Relaxed structures: Ti6Rh7Al16

In Ti6Rh7Al16, one Ti atom in 6 was replaced by V or Mn. All runs used one cell of 29 atoms, in which the atoms and the lattice relaxed.

Ti6Rh7Al16 (Fm-3m), relaxed in r2SCAN+rVV10+SOC:
{"group": "Fm-3m", "cell": {"a": 12.02}, "sites": [["Al", "32f", 0.1199, 0.1199, 0.1199], ["Al", "32f", 0.159, 0.159, 0.341], ["Rh", "4a", 0, 0, 0], ["Rh", "24d", 0, 0.25, 0.25], ["Ti", "24e", 0, 0, 0.3207]]}

Ti6Rh7Al16 (Fm-3m), relaxed in HISS:
{"group": "Fm-3m", "cell": {"a": 11.985}, "sites": [["Al", "32f", 0.1201, 0.1201, 0.1201], ["Al", "32f", 0.1583, 0.1583, 0.3417], ["Rh", "4a", 0, 0, 0], ["Rh", "24d", 0, 0.25, 0.25], ["Ti", "24e", 0, 0, 0.325]]}

V substituting for Ti in Ti6Rh7Al16 (Fm-3m), 1 in 6, relaxed in r2SCAN:
{"group": "I4mm", "cell": {"a": 8.487, "c": 12.071}, "sites": [["Al", "8d", 0, 0.2382, 0.8815], ["Al", "8d", 0, 0.2415, 0.1215], ["Al", "8d", 0, 0.3137, 0.6593], ["Al", "8d", 0, 0.3205, 0.3419], ["Rh", "2a", 0, 0, 0.0048], ["Rh", "4b", 0, 0.5, 0.0023], ["Rh", "8c", 0.2488, 0.2488, 0.7509], ["Ti", "2a", 0, 0, 0.3334], ["Ti", "8c", 0.1854, 0.1854, 0.499], ["V", "2a", 0, 0, 0.6416]]}

V substituting for Ti in Ti6Rh7Al16 (Fm-3m), 1 in 6, relaxed in PBEsol:
{"group": "I4mm", "cell": {"a": 8.468, "c": 12.038}, "sites": [["Al", "8d", 0, 0.2377, 0.8814], ["Al", "8d", 0, 0.2416, 0.1217], ["Al", "8d", 0, 0.3119, 0.6585], ["Al", "8d", 0, 0.3197, 0.3426], ["Rh", "2a", 0, 0, 0.0054], ["Rh", "4b", 0, 0.5, 0.0024], ["Rh", "8c", 0.2493, 0.2493, 0.7512], ["Ti", "2a", 0, 0, 0.3349], ["Ti", "8c", 0.1858, 0.1858, 0.499], ["V", "2a", 0, 0, 0.6374]]}

V substituting for Ti in Ti6Rh7Al16 (Fm-3m), 1 in 6, relaxed in r2SCAN+rVV10+SOC:
{"group": "I4mm", "cell": {"a": 8.472, "c": 12.041}, "sites": [["Al", "8d", 0, 0.2381, 0.8814], ["Al", "8d", 0, 0.2414, 0.1214], ["Al", "8d", 0, 0.3139, 0.6593], ["Al", "8d", 0, 0.3204, 0.3419], ["Rh", "2a", 0, 0, 0.0048], ["Rh", "4b", 0, 0.5, 0.0022], ["Rh", "8c", 0.2488, 0.2488, 0.7508], ["Ti", "2a", 0, 0, 0.3329], ["Ti", "8c", 0.1857, 0.1857, 0.4989], ["V", "2a", 0, 0, 0.6429]]}

V substituting for Ti in Ti6Rh7Al16 (Fm-3m), 1 in 6, relaxed in HSE06:
{"group": "I4mm", "cell": {"a": 8.469, "c": 12.047}, "sites": [["Al", "8d", 0, 0.2384, 0.8811], ["Al", "8d", 0, 0.2416, 0.1213], ["Al", "8d", 0, 0.3131, 0.6592], ["Al", "8d", 0, 0.3191, 0.3421], ["Rh", "2a", 0, 0, 0.0043], ["Rh", "4b", 0, 0.5, 0.0022], ["Rh", "8c", 0.2487, 0.2487, 0.7506], ["Ti", "2a", 0, 0, 0.3333], ["Ti", "8c", 0.181, 0.181, 0.4989], ["V", "2a", 0, 0, 0.6449]]}

V substituting for Ti in Ti6Rh7Al16 (Fm-3m), 1 in 6, relaxed in HISS:
{"group": "I4mm", "cell": {"a": 8.437, "c": 12.013}, "sites": [["Al", "8d", 0, 0.2387, 0.8811], ["Al", "8d", 0, 0.2418, 0.1213], ["Al", "8d", 0, 0.3133, 0.6595], ["Al", "8d", 0, 0.319, 0.342], ["Rh", "2a", 0, 0, 0.0041], ["Rh", "4b", 0, 0.5, 0.0022], ["Rh", "8c", 0.2487, 0.2487, 0.7505], ["Ti", "2a", 0, 0, 0.3323], ["Ti", "8c", 0.18, 0.18, 0.4986], ["V", "2a", 0, 0, 0.6476]]}

Mn substituting for Ti in Ti6Rh7Al16 (Fm-3m), 1 in 6, relaxed in r2SCAN:
{"group": "I4mm", "cell": {"a": 8.429, "c": 12.238}, "sites": [["Al", "8d", 0, 0.238, 0.885], ["Al", "8d", 0, 0.244, 0.1233], ["Al", "8d", 0, 0.3053, 0.6608], ["Al", "8d", 0, 0.3256, 0.3426], ["Mn", "2a", 0, 0, 0.5957], ["Rh", "2a", 0, 0, 0.008], ["Rh", "4b", 0, 0.5, 0.0058], ["Rh", "8c", 0.2499, 0.2499, 0.2536], ["Ti", "2a", 0, 0, 0.3307], ["Ti", "8c", 0.1852, 0.1852, 0.498]]}

Mn substituting for Ti in Ti6Rh7Al16 (Fm-3m), 1 in 6, relaxed in PBEsol:
{"group": "I4mm", "cell": {"a": 8.41, "c": 12.204}, "sites": [["Al", "8d", 0, 0.2375, 0.885], ["Al", "8d", 0, 0.2443, 0.1236], ["Al", "8d", 0, 0.3026, 0.6601], ["Al", "8d", 0, 0.3249, 0.3434], ["Mn", "2a", 0, 0, 0.5929], ["Rh", "2a", 0, 0, 0.0083], ["Rh", "4b", 0, 0.5, 0.006], ["Rh", "8c", 0.2494, 0.2494, 0.254], ["Ti", "2a", 0, 0, 0.3314], ["Ti", "8c", 0.1856, 0.1856, 0.4978]]}

Mn substituting for Ti in Ti6Rh7Al16 (Fm-3m), 1 in 6, relaxed in r2SCAN+rVV10+SOC:
{"group": "I4mm", "cell": {"a": 8.41, "c": 12.213}, "sites": [["Al", "8d", 0, 0.2379, 0.885], ["Al", "8d", 0, 0.244, 0.1234], ["Al", "8d", 0, 0.3058, 0.6608], ["Al", "8d", 0, 0.3256, 0.3425], ["Mn", "2a", 0, 0, 0.5974], ["Rh", "2a", 0, 0, 0.0081], ["Rh", "4b", 0, 0.5, 0.0057], ["Rh", "8c", 0.2497, 0.2497, 0.7536], ["Ti", "2a", 0, 0, 0.3303], ["Ti", "8c", 0.1857, 0.1857, 0.498]]}

Mn substituting for Ti in Ti6Rh7Al16 (Fm-3m), 1 in 6, relaxed in HSE06:
{"group": "I4mm", "cell": {"a": 8.408, "c": 12.229}, "sites": [["Al", "8d", 0, 0.2382, 0.885], ["Al", "8d", 0, 0.2443, 0.123], ["Al", "8d", 0, 0.3063, 0.6611], ["Al", "8d", 0, 0.3248, 0.3428], ["Mn", "2a", 0, 0, 0.5966], ["Rh", "2a", 0, 0, 0.0079], ["Rh", "4b", 0, 0.5, 0.0055], ["Rh", "8c", 0.25, 0.25, 0.2535], ["Ti", "2a", 0, 0, 0.3317], ["Ti", "8c", 0.1814, 0.1814, 0.4979]]}

Mn substituting for Ti in Ti6Rh7Al16 (Fm-3m), 1 in 6, relaxed in HISS:
{"group": "I4mm", "cell": {"a": 8.377, "c": 12.203}, "sites": [["Al", "8d", 0, 0.2388, 0.885], ["Al", "8d", 0, 0.2439, 0.1226], ["Al", "8d", 0, 0.3085, 0.6614], ["Al", "8d", 0, 0.3243, 0.3425], ["Mn", "2a", 0, 0, 0.6014], ["Rh", "2a", 0, 0, 0.0073], ["Rh", "4b", 0, 0.5, 0.0052], ["Rh", "8c", 0.2495, 0.2495, 0.7531], ["Ti", "2a", 0, 0, 0.3316], ["Ti", "8c", 0.181, 0.181, 0.4978]]}
